Computed properties of Sr4As3PF4 (Cm)

This crystal was built from BaAsF (Cmcm) by replacing Ba by Sr, then replacing 25% of the As by P in an ordered pattern.

The geometry is from r2SCAN (our DFT code, 500 eV cutoff) under symmetry constraints. Values from PBEsol (our DFT code) and the machine-learned potential PET-MAD-S 1.6 follow a separate relaxation.

Computing times, on virtual CPUs of a shared AMD EPYC server
Method | k-points | One run
r2SCAN (our DFT code) | 5×5×5 | 2.3 min on 1 CPU
r2SCAN (VASP) | 5×5×5 | not given
PBEsol (our DFT code) | 5×5×5 | 92 s on 1 CPU
MS1 (VASP) | 5×5×5 | not given
r2SCAN+D3(BJ) (our DFT code) | 5×5×5 | 81 s on 1 CPU
HSE06 (our DFT code) | 5×5×5 | 2.3 min on 6 CPUs
PET-MAD-S 1.6 | n/a | under 1 s on 1 CPU
One run is the wall time to compute the 12-atom cell from scratch, at fixed geometry with those k-points, plus any analysis of its bands, orbitals and charges, which differs between methods.

The formation energy's elemental references include orthorhombic P. The density of states is a broadened average over interpolated bands, and can be 20% or more from the value at the Fermi level itself.

Monoclinic, Cm (No. 8), with a = 8.486 Å, b = 8.273 Å, c = 7.275 Å, β = 107.0°
F 2a (0.998, 0, 0.492), 2a (0.497, 0, 0.488), 4b (0.252, 0.250, 0.510)
P 2a (0.851, 0, 0.907)
As 2a (0.353, 0, 0.912), 4b (0.397, 0.262, 0.088)
Sr 2a (0.701, 0, 0.306), 2a (0.202, 0, 0.305), 4b (0.049, 0.250, 0.697)

At 0 K, PET-MAD-S 1.6 finds no imaginary vibration in a supercell of 48 atoms. Its r2SCAN energy of mixing from SrAsF and SrPF in the Cmcm structure is +4 meV/atom.

Method | Formation energy (eV/atom) | Volume per atom (Å³) | Bulk modulus (GPa) | Density of states within 0.4 eV of E_F (states/eV per atom)
r2SCAN | −2.568 | 20.36 | n/a | 0.16
PBEsol | −2.345 | 19.81 | n/a | 0.16
PET-MAD-S 1.6 | −2.592 | 20.49 | 56 | n/a

It has no band gap in r2SCAN, and the states at the Fermi level are mainly As p and P p. It has none in HSE06 either.